Relaxed structures: BaNiGe3

In BaNiGe3, a fraction x of the Ni atoms was replaced by Pt. Every composition used one cell of 10 atoms with 2 of these sites, and the atoms and the lattice relaxed.

BaNiGe3 (Fmm2), relaxed in r2SCAN (VASP):
{"group": "Fmm2", "cell": {"a": 6.328, "b": 6.339, "c": 10.099}, "sites": [["Ba", "4a", 0, 0, 0.0057], ["Ge", "4a", 0, 0, 0.4112], ["Ge", "8b", 0.25, 0.25, 0.2546], ["Ni", "4a", 0, 0, 0.6573]]}

BaNiGe3 (Fmm2), relaxed in PBEsol (VASP):
{"group": "Fmm2", "cell": {"a": 6.268, "b": 6.276, "c": 9.994}, "sites": [["Ba", "4a", 0, 0, 0.0049], ["Ge", "4a", 0, 0, 0.4134], ["Ge", "8b", 0.25, 0.25, 0.2542], ["Ni", "4a", 0, 0, 0.6565]]}

Ba2NiPtGe6 (Amm2), relaxed in PBEsol (VASP):
{"group": "Amm2", "cell": {"a": 6.349, "b": 6.369, "c": 10.077}, "sites": [["Ba", "2a", 0, 0, 0.9929], ["Ba", "2b", 0.5, 0, 0.4969], ["Ge", "2a", 0, 0, 0.5856], ["Ge", "2b", 0.5, 0, 0.0951], ["Ge", "8f", 0.2412, 0.2439, 0.2433], ["Ni", "2a", 0, 0, 0.3444], ["Pt", "2b", 0.5, 0, 0.8453]]}

BaPtGe3 (Fmm2), relaxed in r2SCAN (VASP):
{"group": "Fmm2", "cell": {"a": 6.48, "b": 6.521, "c": 10.245}, "sites": [["Ba", "4a", 0, 0, 0.0056], ["Ge", "4a", 0, 0, 0.4052], ["Ge", "8b", 0.25, 0.25, 0.259], ["Pt", "4a", 0, 0, 0.6545]]}

BaPtGe3 (Fmm2), relaxed in PBEsol (VASP):
{"group": "Fmm2", "cell": {"a": 6.423, "b": 6.461, "c": 10.17}, "sites": [["Ba", "4a", 0, 0, 0.005], ["Ge", "4a", 0, 0, 0.4062], ["Ge", "8b", 0.25, 0.25, 0.2593], ["Pt", "4a", 0, 0, 0.6534]]}
